Crystal record: La2Co2AlAs (P4mm)

The starting structure is that of NdCoSi (P4/nmm), with Si replaced by equal parts of Al and As and Nd replaced by La in one ordered arrangement.

Method
Structure relaxed by PBE in the program VASP. Also run on that structure: LAK (VASP). Relaxed separately: the machine-learned potential PET-OMat-S.

Computing times, on virtual CPUs of a shared server
Method | k-points | One run
PBE (VASP) | 9×9×5 | 3.3 min on 4 CPUs
LAK (VASP) | 9×9×5 | 16 min on 8 CPUs
PET-OMat-S | n/a | under 1 s on 1 CPU
One run is the wall time to compute the 6-atom cell from scratch, at fixed geometry with those k-points, plus any analysis of its bands, orbitals and charges, which differs between methods.

The density of states is a broadened average over interpolated bands, and can be 20% or more from the value at the Fermi level itself. Bulk La2Co2AlAs was computed with parallel spins. At its relaxed geometry under PBE, one antiparallel start ends about 35 meV per magnetic atom higher, and no other order was tried.

Structure
{"space_group": "P4mm (No. 99)", "abc_angstrom": [4.214, 4.214, 7.114], "angles": [90, 90, 90], "sites": [["Al", "1a", 0, 0, 0.1721], ["Co", "2c", 0, 0.5, 0.9968], ["As", "1b", 0.5, 0.5, 0.827], ["La", "1b", 0.5, 0.5, 0.3083], ["La", "1a", 0, 0, 0.6988]]}

Properties
Property | PBE | PET-OMat-S | LAK
Formation energy (eV/atom) | −0.597 | −0.591 | n/a
Spin moment per atom (μB) | 0.14 | n/a | 0.28
Volume per atom (Å³) | 21.06 | 21.28 | n/a
Bulk modulus (GPa) | n/a | 52 | n/a
Density of states at E_F (states/eV per atom) | 0.65 | n/a | 0.67

It has no band gap in PBE, and the states at the Fermi level are mainly Co d and La d.

Stability
At 0 K, PET-OMat-S finds no imaginary vibration in a supercell of 24 atoms.